Relaxed structures: SiO2

One point defect at a time was put into SiO2: O vacancy (site 3 of 5); O vacancy (site 5 of 5). The perfect cell has 24 atoms. Its lattice was held, and the atoms relaxed.

A neutral O vacancy (site 3 of 5) in SiO2 (C2/c), 24-atom cell, relaxed in r2SCAN (VASP):
{"group": "P-1", "cell": {"a": 7.138, "b": 7.149, "c": 7.157, "alpha": 60.04, "beta": 75.75, "gamma": 60.47}, "sites": [["O", "1b", 0, 0, 0.5], ["O", "2i", 0.0037, 0.8126, 0.9271], ["O", "2i", 0.0507, 0.5509, 0.7434], ["O", "2i", 0.1724, 0.6242, 0.3126], ["O", "2i", 0.2508, 0.1232, 0.7483], ["O", "2i", 0.3259, 0.0858, 0.2704], ["O", "2i", 0.4532, 0.7148, 0.7179], ["O", "2i", 0.483, 0.7274, 0.0866], ["Si", "2i", 0.0308, 0.3078, 0.812], ["Si", "2i", 0.0679, 0.1788, 0.2781], ["Si", "2i", 0.4339, 0.5293, 0.3166], ["Si", "2i", 0.463, 0.8657, 0.824]]}

A neutral O vacancy (site 3 of 5) in SiO2 (C2/c), 24-atom cell, relaxed in PBEsol (VASP):
{"group": "P-1", "cell": {"a": 7.166, "b": 7.182, "c": 7.188, "alpha": 60.02, "beta": 75.72, "gamma": 60.42}, "sites": [["O", "1b", 0, 0, 0.5], ["O", "2i", 0.0053, 0.8121, 0.9264], ["O", "2i", 0.0514, 0.5508, 0.7423], ["O", "2i", 0.172, 0.625, 0.3129], ["O", "2i", 0.2508, 0.1229, 0.7489], ["O", "2i", 0.3265, 0.0843, 0.2708], ["O", "2i", 0.4527, 0.7159, 0.7169], ["O", "2i", 0.4846, 0.7264, 0.0873], ["Si", "2i", 0.0304, 0.3077, 0.8127], ["Si", "2i", 0.068, 0.1791, 0.2781], ["Si", "2i", 0.4341, 0.5289, 0.3168], ["Si", "2i", 0.4632, 0.8651, 0.8246]]}

A neutral O vacancy (site 5 of 5) in SiO2 (C2/c), 24-atom cell, relaxed in r2SCAN (VASP):
23
Lattice="-3.5164 0 6.2116 7.1493 0 -0.0021 3.5747 6.2006 -0.0011" pbc="T T T"
O 1.839 3.113 0.039
O 9.173 5.75 0.163
Si 5.542 1.174 0.304
Si 8.218 4.463 0.449
O 3.98 1.604 0.452
O 4.649 4.349 1.035
O 6.456 1.664 1.566
O 7.896 4.413 2.037
Si 4.305 4.355 2.623
Si 0.178 1.211 2.9
O 3.349 3.098 2.985
O 3.605 5.781 2.961
O 3.422 0.435 3.126
Si 7.163 5.035 3.338
Si 2.538 1.769 3.49
O 5.698 4.344 3.465
O -0.596 1.772 4.222
O 0.922 4.682 4.634
O 2.531 1.84 5.128
Si -0.906 1.773 5.809
O 3.321 4.634 5.822
Si 1.764 5.085 5.957
O -1.861 0.499 6.167

A neutral O vacancy (site 5 of 5) in SiO2 (C2/c), 24-atom cell, relaxed in PBEsol (VASP):
23
Lattice="-3.5338 0 6.2338 7.1823 0 -0.0036 3.5911 6.2262 -0.0018" pbc="T T T"
O 1.848 3.126 0.039
O 9.213 5.769 0.166
Si 5.569 1.175 0.302
O 4.005 1.622 0.461
Si 8.25 4.478 0.453
O 4.666 4.369 1.037
O 6.492 1.67 1.565
O 7.93 4.415 2.049
Si 4.324 4.375 2.633
Si 0.185 1.217 2.906
O 3.36 3.112 2.991
O 3.619 5.805 2.981
O 3.429 0.435 3.116
Si 7.189 5.056 3.347
Si 2.544 1.775 3.495
O 5.721 4.353 3.486
O -0.592 1.79 4.233
O 0.922 4.71 4.652
O 2.546 1.841 5.141
Si -0.902 1.784 5.828
O 3.332 4.646 5.837
Si 1.772 5.112 5.979
O -1.865 0.508 6.194
